Monoclinic MnNiSb6 from first principles

MnNiSb6 was built from MnCoSb6 (C2/m; itself made from FeSb3 by substitution) by replacing Co by Ni.

We optimised the atoms and lattice with plane-wave PBEsol, keeping the symmetry. For comparison we relaxed it with the machine-learned potential PET-OMat-S.

Computing times, on virtual CPUs of a shared Intel Xeon (Granite Rapids) server
Method | k-points | One run
PBEsol | 5×5×5 | 1.8 min on 12 CPUs
PET-OMat-S | n/a | under 1 s on 1 CPU
One run is the wall time to compute the 16-atom cell from scratch, at fixed geometry with those k-points, plus any analysis of its bands, orbitals and charges, which differs between methods.

The density of states is a broadened average over interpolated bands, and can be 20% or more from the value at the Fermi level itself. The formation energy's elemental references include antiferromagnetic fcc Mn. Bulk MnNiSb6 was computed with parallel spins. At its relaxed geometry under PBEsol, one antiparallel start ends within 15 meV per magnetic atom, so the true order is left open.

The crystal is monoclinic (C2/m). Its primitive cell in extended XYZ format, in Å:
16
Lattice="6.3926 -4.5582 0.008 6.3926 4.5582 0.008 -6.3846 0 6.4443" pbc="T T T"
Mn 3.196 -2.279 0.004
Mn 3.196 2.279 0.004
Ni 0.004 2.279 3.226
Ni 0.004 -2.279 3.226
Sb -1.013 -1.507 5.435
Sb 3.26 0 5.352
Sb 4.246 -3.111 2.153
Sb 7.414 -1.507 1.025
Sb 1.147 0 3.206
Sb 5.253 0 3.254
Sb 2.155 -3.111 4.307
Sb 3.14 0 1.108
Sb 7.414 1.507 1.025
Sb 2.155 3.111 4.307
Sb -1.013 1.507 5.435
Sb 4.246 3.111 2.153

Formation energy (eV/atom): PBEsol gives −0.100, PET-OMat-S gives −0.079
Spin moment per atom (μB): PBEsol gives 0.13
Volume per atom (Å³): PBEsol gives 23.50, PET-OMat-S gives 24.69
Bulk modulus (GPa): PET-OMat-S gives 63
Density of states within 0.4 eV of E_F (states/eV per atom): PBEsol gives 0.45

It has no band gap in PBEsol, and the states at the Fermi level are mainly Mn d and Sb p.

At 0 K, PET-OMat-S finds no imaginary vibration in a supercell of 64 atoms.